Relaxed structures: Ga2AlPAs2

One point defect at a time was put into strained Ga2AlPAs2: Al vacancy; Al-on-P antisite; Ga vacancy. The perfect cell has 30 atoms. Its lattice was held, and the atoms relaxed.

Ga2AlPAs2 (I-4m2), under +2% of biaxial strain in the (001) plane (on the ordered crystal's own axes), relaxed in PBE (Quantum ESPRESSO):
{"group": "I-4m2", "cell": {"a": 4.085, "c": 16.662}, "sites": [["Al", "2b", 0, 0, 0.5], ["As", "4f", 0, 0.5, 0.0848], ["Ga", "4e", 0, 0, 0.1707], ["P", "2d", 0, 0.5, 0.75]]}

A neutral Al vacancy in Ga2AlPAs2 (I-4m2), under +2% of biaxial strain in the (001) plane (on the ordered crystal's own axes), 30-atom cell, spin-polarized, relaxed in PBE (Quantum ESPRESSO):
{"group": "I-4", "cell": {"a": 9.135, "c": 16.662}, "sites": [["Al", "8g", 0.1058, 0.1977, 0.2517], ["As", "4e", 0, 0, 0.1654], ["As", "8g", 0.0921, 0.6832, 0.6722], ["As", "8g", 0.0991, 0.7013, 0.3349], ["Ga", "4f", 0, 0.5, 0.0789], ["Ga", "8g", 0.0954, 0.2036, 0.5814], ["Ga", "8g", 0.1004, 0.2045, 0.9185], ["P", "2b", 0, 0, 0.5], ["P", "8g", 0.1014, 0.7001, 0.0002]]}

A neutral Al-on-P antisite in Ga2AlPAs2 (I-4m2), under +2% of biaxial strain in the (001) plane (on the ordered crystal's own axes), 30-atom cell, relaxed in PBE (Quantum ESPRESSO):
{"group": "I-4", "cell": {"a": 9.135, "c": 16.662}, "sites": [["Al", "2b", 0, 0, 0.5], ["Al", "2c", 0, 0.5, 0.25], ["Al", "8g", 0.0984, 0.6982, 0.0013], ["As", "4f", 0, 0.5, 0.5842], ["As", "8g", 0.0993, 0.2002, 0.4144], ["As", "8g", 0.1028, 0.2008, 0.0846], ["Ga", "4e", 0, 0, 0.1688], ["Ga", "8g", 0.1055, 0.6963, 0.6702], ["Ga", "8g", 0.1074, 0.7155, 0.3252], ["P", "8g", 0.0872, 0.2024, 0.7509]]}

A neutral Ga vacancy in Ga2AlPAs2 (I-4m2), under +2% of biaxial strain in the (001) plane (on the ordered crystal's own axes), 30-atom cell, spin-polarized, relaxed in PBE (Quantum ESPRESSO):
29
Lattice="4.0854 8.1708 0 8.1708 -4.0854 0 2.0427 -6.1281 -8.3312" pbc="T T T"
Al 8.171 -8.171 -8.318
As 4.085 -6.128 -6.941
As 8.169 -6.124 -6.904
As 4.08 -2.05 -6.916
As 8.176 -2.036 -6.916
As 12.258 -2.047 -6.904
Ga 6.128 -2.043 -5.487
Ga 6.13 -6.179 -5.447
Ga 10.211 -6.164 -5.431
Ga 10.216 -2.007 -5.431
Ga 6.126 2.093 -5.447
P 6.163 -4.093 -4.175
P 10.214 -4.085 -4.158
P 6.094 0.008 -4.175
P 10.189 -0.001 -4.089
P 6.153 4.086 -4.089
Ga 8.144 0.001 -2.883
Ga 8.198 4.084 -2.883
Ga 8.183 -4.139 -2.819
Ga 4.074 0.054 -2.819
As 4.089 2.176 -1.505
As 4.081 5.994 -1.505
As 4.095 -2.036 -1.413
As 8.162 -2.049 -1.413
As 8.171 2.043 -1.41
Al 10.244 2.03 -0.029
Al 2.077 2.063 -0.045
Al 6.098 2.055 -0.029
Al 6.094 6.107 -0.045
